Crystal record: Ga5P3Sb2 (I-4m2)

This crystal was modelled from In5P3Sb2 (I-4m2; itself made from InP by substitution) by replacing In by Ga.

Our DFT code relaxed the cell in r2SCAN, with our DFT code's soft PAW datasets, plane waves to 500 eV, Gaussian smearing of 0.02 eV. That geometry also served for the hybrid HSE06 (VASP).

Computing times, on virtual CPUs of a shared AMD EPYC server
Method | k-points | One run
r2SCAN (our DFT code) | 6×6×6 | 60 s on 1 CPU
r2SCAN+D4 (our DFT code) | 6×6×6 | 53 s on 1 CPU
HSE06 (VASP) | 3×3×3 | not given
HSEsol (VASP) | 3×3×3 | not given
One run is the wall time to compute the 10-atom cell from scratch, at fixed geometry with those k-points, plus any analysis of its bands, orbitals and charges, which differs between methods.

Spin-orbit coupling is left out of the properties listed below, though the crystal holds Sb. The formation energy's elemental references include orthorhombic P. For the thermal conductivity, force constants were fitted to randomly displaced supercells, with k-meshes of their own, for the phonons' Boltzmann equation with three-phonon, four-phonon and isotope scattering. The crystal is perfect, ordered and at its 0 K volume, and conduction and scattering by electrons are left out. With r2SCAN or PBEsol, half of about 90 measured crystals came within a fifth and nine in ten within a factor of 2, not counting the softest and most anharmonic, for which no value is given. A random alloy can conduct several times less than an ordered one, and tens of times less if its masses differ widely. A learned potential lacks long-range dipole forces, and is typically 10 to 25% from DFT.

The crystal is tetragonal (I-4m2). Its primitive cell in extended XYZ format, in Å:
10
Lattice="0 -4.0511 0 -4.0511 0 0 2.0255 -2.0255 -14.2794" pbc="T T T"
P 0 -2.026 -4.533
P -2.026 -4.051 -7.14
P 0 -2.026 -9.746
Ga 0 0 0
Ga -2.026 -2.026 -3.228
Ga 0 -4.051 -5.839
Ga -2.026 -2.026 -8.44
Ga 0 -4.051 -11.051
Sb -2.026 -4.051 -12.671
Sb -2.026 -4.051 -1.608

Band gap (eV): r2SCAN gives 0.79, HSE06 gives 1.24
Formation energy (eV/atom): r2SCAN gives −0.340
Volume per atom (Å³): r2SCAN gives 23.43
Mean lattice thermal conductivity at 300 K (W/(m K)): r2SCAN gives 17.7

In r2SCAN the gap is direct. BEEF-vdW typically makes a semiconductor's gap 0.9 eV too narrow. BEEF-vdW in the program VASP disagrees on the band gap, giving 0.16 eV. WC in the program Quantum ESPRESSO disagrees on the band gap, giving 0.34 eV.

At 0 K, r2SCAN finds no imaginary vibration at the zone centre.